Relaxed structures: Sr2Pd4Zn3Al

One point defect at a time was put into Sr2Pd4Zn3Al: Zn vacancy (4-fold site); Zn vacancy (5-fold site); Pd vacancy (site 1 of 3). The perfect cell has 30 atoms. Its lattice was held, and the atoms relaxed.

Sr2Pd4Zn3Al (P-4m2), relaxed in r2SCAN:
{"group": "P-4m2", "cell": {"a": 4.31, "c": 10.574}, "sites": [["Al", "1d", 0, 0, 0.5], ["Pd", "1a", 0, 0, 0], ["Pd", "1b", 0.5, 0.5, 0], ["Pd", "2g", 0, 0.5, 0.3723], ["Sr", "2g", 0, 0.5, 0.7585], ["Zn", "1c", 0.5, 0.5, 0.5], ["Zn", "2g", 0, 0.5, 0.1287]]}

Sr2Pd4Zn3Al (P-4m2), relaxed in PBEsol:
{"group": "P-4m2", "cell": {"a": 4.252, "c": 10.604}, "sites": [["Al", "1d", 0, 0, 0.5], ["Pd", "1a", 0, 0, 0], ["Pd", "1b", 0.5, 0.5, 0], ["Pd", "2g", 0, 0.5, 0.3704], ["Sr", "2g", 0, 0.5, 0.759], ["Zn", "1c", 0.5, 0.5, 0.5], ["Zn", "2g", 0, 0.5, 0.1298]]}

Sr2Pd4Zn3Al (P-4m2), relaxed in r2SCAN+rVV10:
{"group": "P-4m2", "cell": {"a": 4.279, "c": 10.572}, "sites": [["Al", "1d", 0, 0, 0.5], ["Pd", "1a", 0, 0, 0], ["Pd", "1b", 0.5, 0.5, 0], ["Pd", "2g", 0, 0.5, 0.3712], ["Sr", "2g", 0, 0.5, 0.7589], ["Zn", "1c", 0.5, 0.5, 0.5], ["Zn", "2g", 0, 0.5, 0.1289]]}

A neutral Zn vacancy (4-fold site) in Sr2Pd4Zn3Al (P-4m2), 30-atom cell, relaxed in r2SCAN:
{"group": "C222", "cell": {"a": 6.096, "b": 18.288, "c": 10.574}, "sites": [["Al", "2d", 0, 0, 0.5], ["Al", "4h", 0, 0.3314, 0.5], ["Pd", "2a", 0, 0, 0], ["Pd", "2b", 0, 0.5, 0], ["Pd", "4g", 0, 0.1642, 0], ["Pd", "4g", 0, 0.3355, 0], ["Pd", "4k", 0.25, 0.25, 0.3709], ["Pd", "8l", 0.2388, 0.4195, 0.6199], ["Sr", "4k", 0.25, 0.25, 0.7584], ["Sr", "8l", 0.2487, 0.0834, 0.2465], ["Zn", "4h", 0, 0.1648, 0.5], ["Zn", "4k", 0.25, 0.25, 0.1246], ["Zn", "8l", 0.2489, 0.4177, 0.8666]]}

A neutral Zn vacancy (4-fold site) in Sr2Pd4Zn3Al (P-4m2), 30-atom cell, relaxed in PBEsol:
{"group": "C222", "cell": {"a": 6.014, "b": 18.041, "c": 10.604}, "sites": [["Al", "2d", 0, 0, 0.5], ["Al", "4h", 0, 0.3249, 0.5], ["Pd", "2a", 0, 0, 0], ["Pd", "2b", 0, 0.5, 0], ["Pd", "4g", 0, 0.1578, 0], ["Pd", "4g", 0, 0.3411, 0], ["Pd", "4k", 0.25, 0.25, 0.3646], ["Pd", "8l", 0.1844, 0.4351, 0.5946], ["Sr", "4k", 0.25, 0.25, 0.7635], ["Sr", "8l", 0.2414, 0.0859, 0.2459], ["Zn", "4h", 0, 0.159, 0.5], ["Zn", "4k", 0.25, 0.25, 0.1157], ["Zn", "8l", 0.2434, 0.4209, 0.8533]]}

A neutral Zn vacancy (4-fold site) in Sr2Pd4Zn3Al (P-4m2), 30-atom cell, relaxed in r2SCAN+rVV10:
{"group": "C222", "cell": {"a": 6.051, "b": 18.153, "c": 10.572}, "sites": [["Al", "2d", 0, 0, 0.5], ["Al", "4h", 0, 0.3312, 0.5], ["Pd", "2a", 0, 0, 0], ["Pd", "2b", 0, 0.5, 0], ["Pd", "4g", 0, 0.1639, 0], ["Pd", "4g", 0, 0.3356, 0], ["Pd", "4k", 0.25, 0.25, 0.3701], ["Pd", "8l", 0.2344, 0.4209, 0.6194], ["Sr", "4k", 0.25, 0.25, 0.7581], ["Sr", "8l", 0.2474, 0.0836, 0.2462], ["Zn", "4h", 0, 0.1641, 0.5], ["Zn", "4k", 0.25, 0.25, 0.1248], ["Zn", "8l", 0.2484, 0.4178, 0.8654]]}

A neutral Zn vacancy (5-fold site) in Sr2Pd4Zn3Al (P-4m2), 30-atom cell, relaxed in r2SCAN:
29
Lattice="4.3105 4.3105 0 -8.6209 4.3105 0 0 0 10.5738" pbc="T T T"
Zn -6.485 4.331 1.317
Zn -2.136 4.29 1.317
Zn 2.155 4.31 1.37
Sr -4.302 2.154 2.45
Sr -4.319 6.467 2.45
Sr 0 2.155 2.685
Pd -6.439 4.282 3.908
Pd -2.181 4.339 3.908
Pd 2.155 4.31 3.971
Zn -2.308 2.19 5.277
Al -4.31 4.31 5.3
Al -0.039 4.464 5.274
Zn -6.313 6.431 5.277
Zn -2.155 6.466 5.301
Al -4.272 8.468 5.274
Pd 0 2.155 6.265
Pd -4.366 2.209 6.76
Pd -4.255 6.412 6.76
Sr 2.155 4.31 8.013
Sr -2.075 4.223 8.096
Sr -6.546 4.398 8.096
Zn 0.064 6.4 9.345
Zn -4.375 6.531 9.345
Pd -0.02 0.157 10.567
Pd -1.999 2.134 10.566
Pd 1.999 2.177 10.566
Pd 0.02 4.154 10.567
Pd -4.31 4.31 10.553
Pd -2.155 6.466 10.556

A neutral Zn vacancy (5-fold site) in Sr2Pd4Zn3Al (P-4m2), 30-atom cell, relaxed in PBEsol:
29
Lattice="4.2524 4.2524 0 -8.5047 4.2524 0 0 0 10.6043" pbc="T T T"
Zn -2.113 4.237 1.347
Zn -6.391 4.268 1.347
Zn 2.126 4.252 1.34
Sr -4.269 6.393 2.473
Sr 0.017 6.364 2.473
Sr 0 2.126 2.621
Pd -6.365 4.238 3.916
Pd -2.139 4.267 3.916
Pd 2.126 4.252 3.922
Zn -2.198 2.135 5.302
Al -4.252 4.252 5.317
Al -0.01 4.319 5.3
Zn -6.306 6.37 5.302
Zn -2.126 6.379 5.316
Al -4.243 8.438 5.3
Pd 0 2.126 6.524
Pd -4.278 2.147 6.754
Pd -4.226 6.357 6.754
Sr -2.071 4.192 8.115
Sr -6.434 4.313 8.115
Sr 2.126 4.252 8.08
Zn 0.053 6.324 9.331
Zn -4.306 6.433 9.331
Pd -0.004 0.148 10.572
Pd -1.976 2.121 10.57
Pd 1.976 2.132 10.57
Pd 0.004 4.104 10.572
Pd -4.252 4.252 10.588
Pd -2.126 6.379 10.59

A neutral Zn vacancy (5-fold site) in Sr2Pd4Zn3Al (P-4m2), 30-atom cell, relaxed in r2SCAN+rVV10:
29
Lattice="4.2787 4.2787 0 -8.5573 4.2787 0 0 0 10.5722" pbc="T T T"
Zn -6.435 4.297 1.326
Zn -2.123 4.26 1.326
Zn 2.139 4.279 1.354
Sr -4.291 6.426 2.457
Sr 0.012 6.41 2.457
Sr 0 2.139 2.655
Pd -6.398 4.257 3.902
Pd -2.159 4.301 3.902
Pd 2.139 4.279 3.942
Zn -2.258 2.163 5.281
Al -4.279 4.279 5.298
Al -0.026 4.396 5.279
Zn -6.299 6.395 5.281
Zn -2.139 6.418 5.298
Al -4.253 8.44 5.279
Pd 0 2.139 6.376
Pd -4.324 2.182 6.751
Pd -4.234 6.376 6.751
Sr 2.139 4.279 8.031
Sr -2.068 4.2 8.093
Sr -6.489 4.357 8.093
Zn 0.058 6.358 9.327
Zn -4.337 6.478 9.327
Pd -0.013 0.153 10.553
Pd -1.988 2.124 10.552
Pd 1.988 2.154 10.552
Pd 0.013 4.126 10.553
Pd -4.279 4.279 10.553
Pd -2.139 6.418 10.556

A neutral Pd vacancy (site 1 of 3) in Sr2Pd4Zn3Al (P-4m2), 30-atom cell, relaxed in r2SCAN:
{"group": "C222", "cell": {"a": 6.096, "b": 18.288, "c": 10.574}, "sites": [["Al", "2d", 0, 0, 0.5], ["Al", "4h", 0, 0.3394, 0.5], ["Pd", "2b", 0, 0.5, 0], ["Pd", "4g", 0, 0.1741, 0], ["Pd", "4g", 0, 0.3318, 0], ["Pd", "4k", 0.25, 0.25, 0.3821], ["Pd", "8l", 0.2461, 0.0803, 0.6358], ["Sr", "4k", 0.25, 0.25, 0.7521], ["Sr", "8l", 0.2445, 0.4173, 0.2362], ["Zn", "2c", 0, 0.5, 0.5], ["Zn", "4h", 0, 0.1617, 0.5], ["Zn", "4k", 0.25, 0.25, 0.1387], ["Zn", "8l", 0.2394, 0.0841, 0.8834]]}

A neutral Pd vacancy (site 1 of 3) in Sr2Pd4Zn3Al (P-4m2), 30-atom cell, relaxed in PBEsol:
{"group": "C222", "cell": {"a": 6.014, "b": 18.041, "c": 10.604}, "sites": [["Al", "2d", 0, 0, 0.5], ["Al", "4h", 0, 0.3397, 0.5], ["Pd", "2b", 0, 0.5, 0], ["Pd", "4g", 0, 0.1752, 0], ["Pd", "4g", 0, 0.3325, 0], ["Pd", "4k", 0.25, 0.25, 0.3806], ["Pd", "8l", 0.2455, 0.0801, 0.6383], ["Sr", "4k", 0.25, 0.25, 0.7524], ["Sr", "8l", 0.242, 0.4171, 0.2362], ["Zn", "2c", 0, 0.5, 0.5], ["Zn", "4h", 0, 0.1614, 0.5], ["Zn", "4k", 0.25, 0.25, 0.1403], ["Zn", "8l", 0.2345, 0.0832, 0.8835]]}

A neutral Pd vacancy (site 1 of 3) in Sr2Pd4Zn3Al (P-4m2), 30-atom cell, relaxed in r2SCAN+rVV10:
{"group": "C222", "cell": {"a": 6.051, "b": 18.153, "c": 10.572}, "sites": [["Al", "2d", 0, 0, 0.5], ["Al", "4h", 0, 0.3396, 0.5], ["Pd", "2b", 0, 0.5, 0], ["Pd", "4g", 0, 0.1745, 0], ["Pd", "4g", 0, 0.3321, 0], ["Pd", "4k", 0.25, 0.25, 0.3811], ["Pd", "8l", 0.2457, 0.0802, 0.6372], ["Sr", "4k", 0.25, 0.25, 0.7524], ["Sr", "8l", 0.2435, 0.4173, 0.236], ["Zn", "2c", 0, 0.5, 0.5], ["Zn", "4h", 0, 0.1615, 0.5], ["Zn", "4k", 0.25, 0.25, 0.1392], ["Zn", "8l", 0.2368, 0.0836, 0.8838]]}
